Crystal record: MgCd2Zn2Se5 (I-4m2)

This crystal was built from MgHg2Zn2Te5 (I-4m2; itself made from MgHg4Te5 by substitution) by replacing Te by Se, then replacing Hg by Cd.

The geometry is from HSE06 (our DFT code, 420 eV cutoff) under symmetry constraints. Values from r2SCAN (our DFT code) and the machine-learned potential PET-MAD-S 1.6 follow a separate relaxation.

Computing times, on virtual CPUs of a shared AMD EPYC server
Method | k-points | One run
HSE06 (our DFT code) | 4×4×4 | 84 s on 4 CPUs
r2SCAN (our DFT code) | 6×6×6 | 1.7 min on 1 CPU
LAK (VASP) | 6×6×6 | not given
PET-MAD-S 1.6 | n/a | under 1 s on 1 CPU
One run is the wall time to compute the 10-atom cell from scratch, at fixed geometry with those k-points, plus any analysis of its bands, orbitals and charges, which differs between methods. Semilocal runs correct the energies, forces and stresses of HSE06 (our DFT code) for a coarse k-mesh, and a single run's time leaves them out.

The HSE06 k-mesh is coarse, which can put its gap about 0.05 eV off.

Band gap (eV): HSE06 gives 2.02, r2SCAN gives 1.57
Formation energy (eV/atom): HSE06 gives −0.925, r2SCAN gives −0.921, PET-MAD-S 1.6 gives −0.934
Volume per atom (Å³): HSE06 gives 26.05, r2SCAN gives 25.79, PET-MAD-S 1.6 gives 25.78
Bulk modulus (GPa): PET-MAD-S 1.6 gives 53
Harmonic-mean electron mass (m_e): r2SCAN gives 0.134

In HSE06 the gap is direct. vdW-DF3-opt2 typically makes a semiconductor's gap 1.2 eV too narrow. VdW-DF3-opt2 in the program Quantum ESPRESSO disagrees on the band gap, giving 0.86 eV. Local-orbital LDA in the program CP2K disagrees on the band gap, giving 0.90 eV.

At 0 K, HSE06 finds no imaginary vibration at the zone centre.

data_MgCd2Zn2Se5
_symmetry_space_group_name_H-M 'I-4m2'
_symmetry_Int_Tables_number 119
_cell_length_a 4.179
_cell_length_b 4.179
_cell_length_c 29.833
_cell_angle_alpha 90
_cell_angle_beta 90
_cell_angle_gamma 90
loop_
_atom_site_label
_atom_site_fract_x
_atom_site_fract_y
_atom_site_fract_z
Mg1 0 0 0.5
Zn1 0 0 0.0961
Se1 0 0.5 0.25
Se2 0.5 0 0.1416
Se3 0 0.5 0.0503
Cd1 0 0 0.3041